Relaxed structures: MnO

In MnO, the spins of the Mn atoms were started parallel, alternating in sign from one plane of Mn to the next, or absent. The atoms, the lattice and the sizes of the moments relaxed in each state.

MnO (P63mc), spins ferromagnetic, relaxed in PBEsol (VASP):
{"group": "P6_3mc", "cell": {"a": 3.4, "c": 5.311}, "sites": [["Mn", "2b", "1/3", "2/3", 0.9939], ["O", "2b", "1/3", "2/3", 0.3836]]}

MnO (P63mc), spins alternating (0001) planes, relaxed in PBEsol (VASP):
{"group": "P6_3mc", "cell": {"a": 3.321, "c": 5.287}, "sites": [["Mn", "2b", "1/3", "2/3", 0.0054], ["O", "2b", "1/3", "2/3", 0.3721]]}

MnO (started in P63mc), spins alternating (11-20) planes, relaxed in PBEsol (VASP):
{"group": "Cmc2_1", "cell": {"a": 3.315, "b": 5.325, "c": 5.457}, "sites": [["Mn", "4a", 0, 0.3122, 0.9922], ["O", "4a", 0, 0.3409, 0.6303]]}

MnO (P63mc), no spin, relaxed in PBEsol (VASP):
{"group": "P6_3mc", "cell": {"a": 2.56, "c": 6.155}, "sites": [["Mn", "2b", "1/3", "2/3", 0.0325], ["O", "2b", "1/3", "2/3", 0.345]]}
